Crystal record: C2HgN2Se2 (Cmce)

This crystal was built from C2HgN2O2 (Cmce) by replacing O by Se.

VASP relaxed the cell in r2SCAN+D3(BJ), with PBE PAW potentials (C, N, Se, Hg), a 520 eV cutoff, Gaussian smearing of 0.1 eV.

Computing times, on virtual CPUs of a shared Intel Xeon server
Method | k-points | One run
r2SCAN+D3(BJ) (VASP) | 6×6×4 | not given
r2SCAN+D3(BJ) (GPAW) | 6×6×4 | 10 min on 8 CPUs
mBEEF (VASP) | 6×6×4 | not given
r2SCAN (VASP) | 6×6×4 | not given
HSE06+D3(BJ) (VASP) | 3×3×2 | not given
One run is the wall time to compute the 14-atom cell from scratch, at fixed geometry with those k-points, plus any analysis of its bands, orbitals and charges, which differs between methods.

An atom moved by 0.9 Å as the cell relaxed, so its bonds may not be those that it was built with. The cell's proportions changed by 26% as it relaxed. A machine-learned potential finds that this structure, once disturbed, distorts and gains at least 106 meV per atom. The formation energy's elemental references include diamond-cubic C.

The crystal is orthorhombic, Cmce (No. 64), with a = 6.364 Å, b = 13.050 Å, c = 7.323 Å. Its sites are C 8f (0, 0.3563, 0.392); N 8f (0, 0.2771, 0.320); Se 8f (0, 0.0682, 0.411); Hg 4a (0, 0, 0).

Formation energy (eV/atom): r2SCAN+D3(BJ) gives 0.627
Volume per atom (Å³): r2SCAN+D3(BJ) gives 21.72

It has no band gap in r2SCAN+D3(BJ). The hybrid B1WC in the program VASP has no result, as it ends with partly filled bands, in which exact exchange at long range can trap a run.

In r2SCAN+D3(BJ) it is unstable against its elements.